Relaxed structures: MgYNi2Si2

Films of MgYNi2Si2 with (10-10) faces were cut to different thicknesses. Each has the bulk's composition, and bare surfaces. Indices refer to the conventional cell of the ordered crystal (P-3m1). The in-plane lattice was held at the bulk's, and all atoms relaxed.

The (10-10) surface of MgYNi2Si2 (P-3m1), 7.0 Å film, relaxed in r2SCAN:
12
Lattice="4.0377 0 0 0 6.6276 0 0 0 18.812" pbc="T T F"
Ni 0 2.352 6.624
Si 0 4.696 6.576
Y 2.019 0.008 7.635
Mg 2.019 3.384 7.57
Si 0 1.95 8.785
Ni 0 4.507 8.916
Ni 2.019 2.121 9.896
Si 2.019 4.677 10.027
Mg 0 3.244 11.242
Y 0 6.619 11.177
Si 2.019 1.932 12.236
Ni 2.019 4.275 12.188

The (10-10) surface of MgYNi2Si2 (P-3m1), 7.0 Å film, relaxed in PBEsol:
12
Lattice="4.0267 0 0 0 6.547 0 0 0 18.812" pbc="T T F"
Ni 0 2.277 6.625
Si 0 4.638 6.575
Mg 2.013 3.328 7.556
Y 2.013 0.012 7.656
Si 0 1.913 8.798
Ni 0 4.45 8.913
Ni 2.013 2.097 9.899
Si 2.013 4.634 10.014
Y 0 6.535 11.156
Mg 0 3.219 11.256
Si 2.013 1.909 12.237
Ni 2.013 4.27 12.187

The (10-10) surface of MgYNi2Si2 (P-3m1), 10.5 Å film, relaxed in r2SCAN:
18
Lattice="4.0377 0 0 0 6.6276 0 0 0 22.2993" pbc="T T F"
Si 0 4.654 6.538
Ni 0 2.345 6.638
Mg 2.019 3.378 7.568
Y 2.019 6.623 7.656
Si 0 1.948 8.794
Ni 0 4.491 8.877
Ni 2.019 2.203 9.944
Si 2.019 4.738 9.999
Y 0 0 11.15
Mg 0 3.314 11.15
Si 2.019 1.89 12.3
Ni 2.019 4.425 12.356
Ni 0 2.137 13.422
Si 0 4.68 13.505
Y 2.019 0.004 14.644
Mg 2.019 3.25 14.731
Ni 0 4.283 15.661
Si 0 1.974 15.762

The (10-10) surface of MgYNi2Si2 (P-3m1), 10.5 Å film, relaxed in PBEsol:
18
Lattice="4.0267 0 0 0 6.547 0 0 0 22.2993" pbc="T T F"
Si 0 4.594 6.545
Ni 0 2.275 6.639
Mg 2.013 3.322 7.571
Y 2.013 6.545 7.676
Si 0 1.901 8.806
Ni 0 4.449 8.879
Ni 2.013 2.153 9.947
Si 2.013 4.691 10.001
Y 0 0 11.15
Mg 0 3.274 11.15
Si 2.013 1.856 12.299
Ni 2.013 4.394 12.352
Ni 0 2.098 13.42
Si 0 4.646 13.493
Y 2.013 0.002 14.623
Mg 2.013 3.225 14.728
Ni 0 4.272 15.66
Si 0 1.953 15.754

The (10-10) surface of MgYNi2Si2 (P-3m1), 13.9 Å film, relaxed in r2SCAN:
24
Lattice="4.0377 0 0 0 6.6276 0 0 0 25.7865" pbc="T T F"
Si 0 4.664 6.542
Ni 0 2.352 6.648
Y 2.019 0.008 7.635
Mg 2.019 3.377 7.584
Si 0 1.931 8.8
Ni 0 4.513 8.87
Ni 2.019 2.158 9.953
Si 2.019 4.723 9.983
Mg 0 3.316 11.138
Y 0 6.625 11.156
Si 2.019 1.907 12.3
Ni 2.019 4.41 12.335
Ni 0 2.218 13.452
Si 0 4.72 13.486
Y 2.019 0.002 14.631
Mg 2.019 3.311 14.649
Si 0 1.904 15.804
Ni 0 4.47 15.834
Ni 2.019 2.115 16.917
Si 2.019 4.697 16.986
Mg 0 3.251 18.203
Y 0 6.62 18.152
Ni 2.019 4.276 19.138
Si 2.019 1.964 19.244

The (10-10) surface of MgYNi2Si2 (P-3m1), 13.9 Å film, relaxed in PBEsol:
24
Lattice="4.0267 0 0 0 6.547 0 0 0 25.7865" pbc="T T F"
Si 0 4.609 6.55
Ni 0 2.286 6.655
Mg 2.013 3.328 7.587
Y 2.013 0.014 7.659
Si 0 1.891 8.819
Ni 0 4.466 8.878
Ni 2.013 2.129 9.961
Si 2.013 4.684 9.99
Mg 0 3.278 11.149
Y 0 6.545 11.167
Si 2.013 1.867 12.3
Ni 2.013 4.387 12.332
Ni 0 2.16 13.455
Si 0 4.68 13.486
Y 2.013 0.002 14.62
Mg 2.013 3.269 14.637
Si 0 1.863 15.796
Ni 0 4.418 15.826
Ni 2.013 2.081 16.909
Si 2.013 4.656 16.968
Y 0 6.533 18.127
Mg 0 3.22 18.2
Ni 2.013 4.261 19.131
Si 2.013 1.938 19.236

The (10-10) surface of MgYNi2Si2 (P-3m1), 17.4 Å film, relaxed in r2SCAN:
30
Lattice="4.0377 0 0 0 6.6276 0 0 0 29.2737" pbc="T T F"
Si 0 4.639 6.52
Ni 0 2.33 6.631
Mg 2.019 3.357 7.573
Y 2.019 6.618 7.624
Si 0 1.932 8.787
Ni 0 4.491 8.849
Ni 2.019 2.145 9.948
Si 2.019 4.713 9.976
Mg 0 3.31 11.142
Y 0 6.621 11.134
Si 2.019 1.907 12.296
Ni 2.019 4.458 12.324
Ni 0 2.174 13.462
Si 0 4.709 13.471
Y 2.019 0 14.637
Mg 2.019 3.314 14.637
Si 0 1.918 15.803
Ni 0 4.454 15.811
Ni 2.019 2.17 16.95
Si 2.019 4.721 16.978
Y 0 0.007 18.14
Mg 0 3.317 18.132
Si 2.019 1.915 19.297
Ni 2.019 4.483 19.326
Ni 0 2.136 20.425
Si 0 4.696 20.487
Y 2.019 0.009 21.65
Mg 2.019 3.27 21.7
Ni 0 4.298 22.643
Si 0 1.988 22.754

The (10-10) surface of MgYNi2Si2 (P-3m1), 17.4 Å film, relaxed in PBEsol:
30
Lattice="4.0267 0 0 0 6.547 0 0 0 29.2737" pbc="T T F"
Si 0 4.588 6.536
Ni 0 2.269 6.644
Mg 2.013 3.31 7.583
Y 2.013 6.545 7.657
Si 0 1.891 8.811
Ni 0 4.448 8.863
Ni 2.013 2.11 9.963
Si 2.013 4.672 9.987
Y 0 6.542 11.145
Mg 0 3.272 11.155
Si 2.013 1.867 12.304
Ni 2.013 4.425 12.327
Ni 0 2.128 13.467
Si 0 4.67 13.476
Y 2.013 0 14.637
Mg 2.013 3.274 14.637
Si 0 1.877 15.798
Ni 0 4.419 15.807
Ni 2.013 2.122 16.946
Si 2.013 4.68 16.97
Y 0 0.005 18.128
Mg 0 3.275 18.119
Si 2.013 1.875 19.286
Ni 2.013 4.437 19.311
Ni 0 2.099 20.41
Si 0 4.656 20.463
Y 2.013 0.002 21.617
Mg 2.013 3.237 21.691
Ni 0 4.278 22.629
Si 0 1.959 22.738
